Tetragonal CoPd4Sn5 from first principles

This crystal was derived from CoPd4Al5 (P4/mmm) by replacing Al by Sn.

We optimised the atoms and lattice with plane-wave PBEsol in VASP, keeping the symmetry. We then ran the hybrid HSE06 (VASP) on the result. For comparison we relaxed it with the machine-learned potential MACE-MPA-0.

Computing times, on virtual CPUs of a shared Intel Xeon server
Method | k-points | One run
PBEsol (VASP) | 10×10×2 | not given
r2SCAN (GPAW) | 10×10×2 | 4.7 min on 8 CPUs
MS-B86bl (VASP) | 10×10×2 | not given
HSE06 (VASP) | 10×10×2 | not given
MACE-MPA-0 | n/a | under 1 s on 1 CPU
PBEsol+DMFT (w2dynamics) | 12×12×2 | not given
One run is the wall time to compute the 10-atom cell from scratch, at fixed geometry with those k-points, plus any analysis of its bands, orbitals and charges, which differs between methods. HSE06 (VASP) takes its exact exchange from every second k-point along each axis. DMFT's k-points and times are for primitive cells, which can have fewer atoms, and one run covers its bands and all the iterations of its loop.

A machine-learned potential finds that this structure, once disturbed, distorts and gains at least 78 meV per atom. The properties listed below are for a state with no moment on Co. HSE06 tends to make a metal's bands too wide and its moments too large, so a GGA is often nearer to measurement. The density of states is a broadened average over interpolated bands, and can be 20% or more from the value at the Fermi level itself.

Property | PBEsol | HSE06 | MACE-MPA-0
Formation energy (eV/atom) | −0.292 | n/a | −0.263
Volume per atom (Å³) | 17.48 | n/a | 18.52
Bulk modulus (GPa) | n/a | n/a | 90
Density of states at E_F (states/eV per atom) | 0.58 | 0.33 | n/a

It has no band gap in PBEsol, and the states at the Fermi level are mainly Co d and Pd d. It has none in HSE06 either. Dynamical mean-field theory (PBEsol+DMFT in w2dynamics; U = 7.3 eV and J = 0.88 eV on Co d; U = 5.1 eV and J = 0.7 eV on Pd d) describes the paramagnet at 600 K. Such results depend on U and J. The paramagnet is a Fermi liquid. It has a mass enhancement of 1.2 and no large unscreened d moment.

At 0 K, MACE-MPA-0 finds it unstable, with imaginary vibration in a supercell of 40 atoms (down to 51i cm⁻¹).

The crystal is tetragonal (P4/mmm). Its primitive cell in POSCAR format:
CoPd4Sn5
1.0
3.2247 0 0
0 3.2247 0
0 0 16.8078
Sn Co Pd
5 1 4
Direct
0.5 0.5 0.5
0.5 0.5 0.0888
0.5 0.5 0.9112
0.5 0.5 0.2936
0.5 0.5 0.7064
0 0 0
0 0 0.1882
0 0 0.8118
0 0 0.3961
0 0 0.6039